Relaxed structures: CaCuO2

In CaCuO2, one Ca atom in 8 was replaced by Na, Sr or Sb. All runs used one cell of 32 atoms, in which the atoms and the lattice relaxed.

Na substituting for Ca in CaCuO2 (P4/mmm), 1 in 8, relaxed in PBEsol (VASP):
{"group": "I4/mmm", "cell": {"a": 7.611, "c": 12.677}, "sites": [["Ca", "2a", 0, 0, 0], ["Ca", "4c", 0, 0.5, 0], ["Ca", "4d", 0, 0.5, 0.25], ["Ca", "4e", 0, 0, 0.2539], ["Cu", "16m", 0.2488, 0.2488, 0.3779], ["Na", "2b", 0, 0, 0.5], ["O", "16n", 0, 0.2483, 0.1232], ["O", "16n", 0, 0.256, 0.3702]]}

Sr substituting for Ca in CaCuO2 (P4/mmm), 1 in 8, relaxed in PBEsol (VASP):
{"group": "I4/mmm", "cell": {"a": 7.667, "c": 12.757}, "sites": [["Ca", "2a", 0, 0, 0], ["Ca", "4c", 0, 0.5, 0], ["Ca", "4d", 0, 0.5, 0.25], ["Ca", "4e", 0, 0, 0.2472], ["Cu", "16m", 0.2494, 0.2494, 0.1279], ["O", "16n", 0, 0.2486, 0.1238], ["O", "16n", 0, 0.2548, 0.3705], ["Sr", "2b", 0, 0, 0.5]]}

Sb substituting for Ca in CaCuO2 (P4/mmm), 1 in 8, relaxed in PBEsol (VASP):
32
Lattice="0 7.6977 0 -7.6975 0 0 3.8487 3.8489 6.3474" pbc="T T T"
O -1.93 0.031 0.002
O -1.93 3.814 0.002
O -7.672 5.771 0.002
O -3.886 5.771 0.002
O -5.779 0.092 0.059
O -7.608 1.922 0.059
O -3.95 1.922 0.059
O -5.779 3.753 0.059
Sb -5.779 1.922 1.319
Ca -1.93 5.771 1.521
Ca -1.93 1.922 1.64
Ca -5.779 5.771 1.641
Cu -3.859 3.843 3.182
Cu -0.002 3.843 3.182
O -1.93 3.856 3.174
O 1.918 3.914 3.238
O -3.846 5.771 3.174
O -0.015 5.771 3.174
O 1.918 7.629 3.238
Cu -3.859 7.7 3.182
O -1.93 7.686 3.174
Cu -0.002 7.7 3.182
O -3.787 9.62 3.238
O -0.074 9.62 3.238
Ca -1.93 5.771 4.587
Ca 1.918 9.62 4.644
Ca 1.918 5.771 4.75
Ca -1.93 9.62 4.75
Cu 0.013 7.715 6.329
Cu 3.824 7.715 6.329
Cu 0.013 11.525 6.329
Cu 3.824 11.525 6.329
